Trigonal RbLuIn2I6 from first principles

This crystal was modelled from RbYIn2I6 (R3) by replacing Y by Al, then replacing Al by Lu.

How was it computed?
The DFT code relaxed the cell in PBEsol, with the DFT code's soft PAW datasets, plane waves to 420 eV, Gaussian smearing of 0.02 eV. A copy was also relaxed with the hybrid HSE06 and the machine-learned potential MACE-MPA-0.

Computing times, on virtual CPUs of a shared Intel Xeon server
Method | k-points | One run
PBEsol | 4×4×4 | 3 min on 1 CPU
r2SCAN | 4×4×4 | 4 min on 1 CPU
HSE06 | 2×2×2 | 2.3 min on 2 CPUs
MACE-MPA-0 | n/a | under 1 s on 1 CPU
One run is the wall time to compute the 10-atom cell from scratch, at fixed geometry with those k-points, plus any analysis of its bands, orbitals and charges, which differs between methods. Semilocal runs correct the energies, forces and stresses of HSE06 for a coarse k-mesh, and a single run's time leaves them out.

Spin-orbit coupling is left out of the properties listed below, though the crystal holds I. The formation energy's elemental references include the I2 molecule. The HSE06 k-mesh is coarse, which can put its gap about 0.05 eV off.

Where are the atoms?
The crystal is trigonal (R3). Its primitive cell in POSCAR format:
RbLuIn2I6
1.0
4.217 2.4347 7.2977
-4.217 2.4347 7.2977
0 -4.8694 7.2977
Rb Lu In I
1 1 2 6
Direct
0.9982 0.9982 0.9982
0.5112 0.5112 0.5112
0.7054 0.7054 0.7054
0.1887 0.1887 0.1887
0.3294 0.8847 0.5709
0.8847 0.5709 0.3294
0.5709 0.3294 0.8847
0.737 0.1578 0.4151
0.1578 0.4151 0.737
0.4151 0.737 0.1578

What is known of its stability?
At 0 K, PBEsol finds no imaginary vibration at the zone centre.

What does the calculation predict?
Band gap (eV): PBEsol gives 2.36, HSE06 gives 3.52
Formation energy (eV/atom): PBEsol gives −1.158, HSE06 gives −1.229, MACE-MPA-0 gives −1.188
Volume per atom (Å³): PBEsol gives 44.96, HSE06 gives 48.87, MACE-MPA-0 gives 50.08
Bulk modulus (GPa): PBEsol gives 12, HSE06 gives 10, MACE-MPA-0 gives 8
Harmonic-mean hole mass (m_e): PBEsol gives 0.68

In PBEsol the gap is indirect; the valence edge is mainly I p and In s.